Monoclinic AgSi2Sb2As from first principles

AgSi2Sb2As was modelled from AgGe2As3 (Cc) by replacing Ge by Si, then replacing 66.7% of the As by Bi in an ordered pattern, then replacing Bi by Sb.

The geometry is from r2SCAN (VASP, 450 eV cutoff) under symmetry constraints. Values from the machine-learned potential PET-OMat-S follow a separate relaxation.

Computing times, on virtual CPUs of a shared Intel Xeon server
Method | k-points | One run
r2SCAN (VASP) | 5×5×4 | not given
r2SCAN (GPAW) | 5×5×4 | 22 min on 8 CPUs
r2SCAN+rVV10 (VASP) | 5×5×4 | not given
HSE12s (VASP) | 3×3×3 | not given
HSE06 (VASP) | 3×3×3 | not given
PET-OMat-S | n/a | under 1 s on 1 CPU
One run is the wall time to compute the 12-atom cell from scratch, at fixed geometry with those k-points, plus any analysis of its bands, orbitals and charges, which differs between methods.

The density of states is a broadened average over interpolated bands, and can be 20% or more from the value at the Fermi level itself.

Property | r2SCAN | PET-OMat-S
Formation energy (eV/atom) | 0.147 | 0.160
Volume per atom (Å³) | 26.25 | 26.94
Bulk modulus (GPa) | n/a | 51
Density of states within 0.4 eV of E_F (states/eV per atom) | 0.20 | n/a

It has no band gap in r2SCAN.

At 0 K, PET-OMat-S finds no imaginary vibration at the zone centre. In r2SCAN it is unstable against its elements.

The crystal is monoclinic (Cc). Its primitive cell in POSCAR format:
AgSi2Sb2As
1.0
3.6189 -6.36 0.0223
3.6189 6.36 0.0223
-2.1793 0 6.8305
Si Sb As Ag
4 4 2 2
Direct
0.7346 0.2418 0.5108
0.2418 0.7346 0.0108
0.3973 0.5773 0.4877
0.5773 0.3973 0.9877
0.7007 0.5352 0.3706
0.5352 0.7007 0.8706
0.0279 0.2095 0.3814
0.2095 0.0279 0.8814
0.8671 0.3903 0.8733
0.3903 0.8671 0.3733
0.9104 0.101 0.9917
0.101 0.9104 0.4917